Relaxed structures: SrCaF2

Films of SrCaF2 were cut with (10-10) or (11-20) faces. Each has the bulk's composition, and bare surfaces. Indices refer to the conventional cell of the ordered crystal (R-3m). The in-plane lattice was held at the bulk's, and all atoms relaxed.

The (10-10) surface of SrCaF2 (R-3m), 11.8 Å film, relaxed in r2SCAN:
40
Lattice="4.1396 0 0 0 18.6171 0 0 0 23.6559" pbc="T T F"
Ca 2.07 15.227 6.542
Sr 2.07 6.466 6.582
F 2.07 12.993 6.666
F 2.07 17.323 6.708
Ca 0 3.266 7.536
F 0 5.607 7.529
Sr 0 12.311 7.801
F 0 1.13 7.878
Sr 2.07 0.007 8.604
F 2.07 7.045 8.934
F 2.07 11.503 9.043
Ca 2.07 9.292 9.084
F 0 17.68 9.885
Ca 0 15.433 10.041
Sr 0 6.189 10.068
F 0 13.154 10.189
F 2.07 0.872 11.02
Ca 2.07 3.137 11.103
F 2.07 5.399 11.239
Sr 2.07 12.404 11.425
Sr 0 0.008 12.231
F 0 7.012 12.417
Ca 0 9.275 12.553
F 0 11.539 12.636
F 2.07 17.874 13.467
Sr 2.07 6.223 13.588
Ca 2.07 15.595 13.615
F 2.07 13.349 13.771
F 0 0.908 14.613
Ca 0 3.119 14.572
F 0 5.366 14.722
Sr 0 12.405 15.052
F 2.07 11.281 15.778
Sr 2.07 0.101 15.855
F 2.07 6.804 16.127
Ca 2.07 9.146 16.12
F 0 13.706 16.948
F 0 18.036 16.99
Sr 0 5.945 17.074
Ca 0 15.802 17.114

The (10-10) surface of SrCaF2 (R-3m), 11.8 Å film, relaxed in PBEsol:
40
Lattice="4.1014 0 0 0 18.5317 0 0 0 23.6559" pbc="T T F"
Sr 2.051 6.457 6.602
Ca 2.051 15.155 6.604
F 2.051 12.936 6.692
F 2.051 17.237 6.755
F 0 5.576 7.55
Ca 0 3.262 7.596
Sr 0 12.257 7.83
F 0 1.14 7.91
Sr 2.051 0.012 8.629
F 2.051 7.021 8.949
Ca 2.051 9.25 9.114
F 2.051 11.444 9.062
F 0 17.595 9.899
Sr 0 6.161 10.08
Ca 0 15.367 10.06
F 0 13.107 10.198
F 2.051 0.878 11.032
Ca 2.051 3.124 11.117
F 2.051 5.366 11.245
Sr 2.051 12.347 11.426
Sr 0 0.008 12.23
F 0 6.988 12.411
Ca 0 9.23 12.538
F 0 11.476 12.624
F 2.051 17.779 13.458
Sr 2.051 6.194 13.576
Ca 2.051 15.52 13.596
F 2.051 13.292 13.757
Ca 0 3.105 14.542
F 0 0.911 14.594
F 0 5.333 14.707
Sr 0 12.343 15.027
F 2.051 11.214 15.746
Sr 2.051 0.097 15.826
F 2.051 6.779 16.106
Ca 2.051 9.092 16.06
F 0 13.649 16.901
F 0 17.95 16.964
Sr 0 5.897 17.054
Ca 0 15.731 17.052

The (11-20) surface of SrCaF2 (R-3m), 12.3 Å film, relaxed in r2SCAN:
24
Lattice="6.65 -0.0103 0 -2.5665 6.6949 0 0 0 23.2537" pbc="T T F"
Ca 3.325 -0.005 6.492
F 5.314 0.932 6.551
Sr -1.283 3.347 6.584
F -1.23 5.753 6.551
Sr 0 0 8.435
F -0.077 2.552 8.562
Ca 2.042 3.342 8.582
F 4.161 4.132 8.562
Ca 3.325 -0.005 10.553
F 5.448 0.812 10.555
Sr -1.283 3.347 10.649
F -1.364 5.872 10.555
Sr 0 0 12.605
F -0.081 2.525 12.699
Ca 2.042 3.342 12.701
F 4.165 4.16 12.699
Ca 3.325 -0.005 14.671
F 5.444 0.785 14.691
F -1.36 5.9 14.691
Sr -1.283 3.347 14.819
Sr 0 0 16.67
F 0.053 2.405 16.703
F 4.031 4.279 16.703
Ca 2.042 3.342 16.762

The (11-20) surface of SrCaF2 (R-3m), 12.3 Å film, relaxed in PBEsol:
24
Lattice="6.6155 0.0001 0 -2.5428 6.6332 0 0 0 23.2537" pbc="T T F"
Ca 3.308 0 6.552
F 5.285 0.929 6.588
Sr -1.271 3.317 6.628
F -1.212 5.704 6.588
Sr 0 0 8.46
F -0.065 2.532 8.59
Ca 2.036 3.317 8.624
F 4.137 4.101 8.59
Ca 3.308 0 10.562
F 5.412 0.81 10.562
F -1.339 5.823 10.562
Sr -1.271 3.317 10.661
Sr 0 0 12.592
F -0.068 2.507 12.691
Ca 2.036 3.317 12.692
F 4.141 4.127 12.691
Ca 3.308 0 14.63
F 5.409 0.785 14.663
F -1.336 5.848 14.663
Sr -1.271 3.317 14.794
Sr 0 0 16.626
F 0.06 2.387 16.666
Ca 2.036 3.317 16.702
F 4.013 4.246 16.666
